Crystal record: CaIrSn3 (I4mm)

The starting structure is a calculated one from the Alexandria database (agm002204043).

Our DFT code relaxed the cell in r2SCAN, with our DFT code's soft PAW datasets, plane waves to 500 eV, Gaussian smearing of 0.1 eV. A copy was also relaxed with PBEsol (our DFT code) and the machine-learned potential PET-OMAD-S.

Computing times, on virtual CPUs of a shared AMD EPYC server
Method | k-points | One run
r2SCAN (our DFT code) | 8×8×8 | 53 s on 1 CPU
r2SCAN (VASP) | 8×8×8 | not given
PBEsol (our DFT code) | 8×8×8 | 28 s on 1 CPU
MVS (VASP) | 8×8×8 | not given
r2SCAN+SOC (our DFT code) | 8×8×8 | 1.8 min on 1 CPU
HSE06 (our DFT code) | 8×8×8 | 62 s on 8 CPUs
PET-OMAD-S | n/a | under 1 s on 1 CPU
One run is the wall time to compute the 5-atom cell from scratch, at fixed geometry with those k-points, plus any analysis of its bands, orbitals and charges, which differs between methods.

The density of states is a broadened average over interpolated bands, and can be 20% or more from the value at the Fermi level itself.

Property | Method and value
Formation energy (eV/atom) | r2SCAN gives −0.423, PBEsol gives −0.421, PET-OMAD-S gives −0.423
Volume per atom (Å³) | r2SCAN gives 25.13, PBEsol gives 24.74, PET-OMAD-S gives 24.65
Bulk modulus (GPa) | PBEsol gives 78
Density of states at E_F (states/eV per atom) | r2SCAN gives 0.36, PBEsol gives 0.36
Shear modulus (GPa) | PBEsol gives 15
Debye temperature from elasticity (K) | PBEsol gives 161
Highest phonon at Γ (cm⁻¹) | PBEsol gives 216, PET-OMAD-S gives 216

It has no band gap in r2SCAN, and the states at the Fermi level are mainly Sn p and Ir d. It has none in HSE06 either.

At 0 K, PBEsol finds no imaginary vibration at the zone centre, though PET-OMAD-S finds almost no stiffness against one strain.

The crystal is tetragonal (I4mm). Its primitive cell in fractional coordinates:
a, b, c = 4.767, 4.767, 6.477 Å; α, β, γ = 111.59°, 111.59°, 90°
Ca 0.9985 0.9985 0.997
Sn 0.4226 0.4226 0.8452
Sn 0.7488 0.2488 0.4975
Sn 0.2488 0.7488 0.4975
Ir 0.6506 0.6506 0.3012